Relaxed structures: MoN

Biaxial strain was applied to MoN in the (0001) plane. Positive strain is tensile. The atoms and the rest of the lattice relaxed, so that the only stress is the imposed one.

MoN (P63/mmc), -2% biaxial strain in the (0001) plane, relaxed in PBEsol (GPAW):
{"group": "P6_3/mmc", "cell": {"a": 2.773, "c": 11.417}, "sites": [["Mo", "2a", 0, 0, 0], ["Mo", "2b", 0, 0, 0.25], ["N", "4f", "1/3", "2/3", 0.1291]]}

MoN (P63/mmc), -1% biaxial strain in the (0001) plane, relaxed in PBEsol (GPAW):
{"group": "P6_3/mmc", "cell": {"a": 2.801, "c": 11.354}, "sites": [["Mo", "2a", 0, 0, 0], ["Mo", "2b", 0, 0, 0.25], ["N", "4f", "1/3", "2/3", 0.1291]]}

MoN (P63/mmc), +1% biaxial strain in the (0001) plane, relaxed in PBEsol (GPAW):
{"group": "P6_3/mmc", "cell": {"a": 2.858, "c": 11.237}, "sites": [["Mo", "2a", 0, 0, 0], ["Mo", "2b", 0, 0, 0.25], ["N", "4f", "1/3", "2/3", 0.129]]}

MoN (P63/mmc), +2% biaxial strain in the (0001) plane, relaxed in PBEsol (GPAW):
{"group": "P6_3/mmc", "cell": {"a": 2.886, "c": 11.176}, "sites": [["Mo", "2a", 0, 0, 0], ["Mo", "2b", 0, 0, 0.25], ["N", "4f", "1/3", "2/3", 0.1288]]}

MoN (P63/mmc), +2% biaxial strain in the (0001) plane, other dimensions held, relaxed in PBEsol (GPAW):
{"group": "P6_3/mmc", "cell": {"a": 2.886, "c": 11.295}, "sites": [["Mo", "2a", 0, 0, 0], ["Mo", "2b", 0, 0, 0.25], ["N", "4f", "1/3", "2/3", 0.1291]]}
